Crystal record: MgCd2ZnCo2O6 (Cm)

MgCd2ZnCo2O6 was built from MgCd2Zn3O6 (Cm; itself made from ZnO by substitution) by replacing 66.7% of the Zn by Co in an ordered pattern.

Structure relaxed by PBE in the program Quantum ESPRESSO. Relaxed separately: the machine-learned potential PET-OMat-S.

Computing times, on virtual CPUs of a shared server
Method | k-points | One run
PBE (Quantum ESPRESSO) | 9×9×4 | 5.5 min on 16 CPUs
PET-OMat-S | n/a | under 1 s on 1 CPU
One run is the wall time to compute the 12-atom cell from scratch, at fixed geometry with those k-points, plus any analysis of its bands, orbitals and charges, which differs between methods.

The density of states is a broadened average over interpolated bands, and can be 20% or more from the value at the Fermi level itself. PBE often misses the gap of magnetic compounds like this one. The spins were started parallel, and another order may lie lower.

Formation energy (eV/atom): PBE gives −1.171
Spin moment per atom (μB): PBE gives 0.51
Volume per atom (Å³): PBE gives 13.57, PET-OMat-S gives 13.74
Bulk modulus (GPa): PET-OMat-S gives 110
Density of states within 0.4 eV of E_F (states/eV per atom): PBE gives 0.34

It has no band gap in PBE, and the states at the Fermi level are mainly Co d. In VASP, PBE gives a density of states within 0.4 eV of E_F of 0.25 states/eV per atom. Local-orbital PBE in the program CP2K disagrees on the density of states within 0.4 eV of E_F, giving 0.22 states/eV per atom.

At 0 K, PET-OMat-S finds no imaginary vibration in a supercell of 24 atoms. Its PBE energy of mixing from MgCd2Zn3O6 and MgCd2Co3O6 in the Cm structure is +7 meV/atom.

The crystal is monoclinic (Cm). Its primitive cell in extended XYZ format, in Å:
12
Lattice="0 -3.3651 0 -6.1445 1.6826 0.0024 2.0234 0 -7.8768" pbc="T T T"
O -2.306 0 -3.562
O -5.254 -1.683 -2.919
O -3.815 -1.683 -5.788
O -0.435 -1.683 -5.381
O -1.134 -1.683 -0.293
O -1.849 0 -7.768
Mg 0.528 0 -4.852
Co -2.251 -1.683 -4.592
Co -0.884 -1.683 -7.289
Zn -3.7 0 -6.908
Cd -4.078 0 -2.146
Cd -0.951 0 -1.74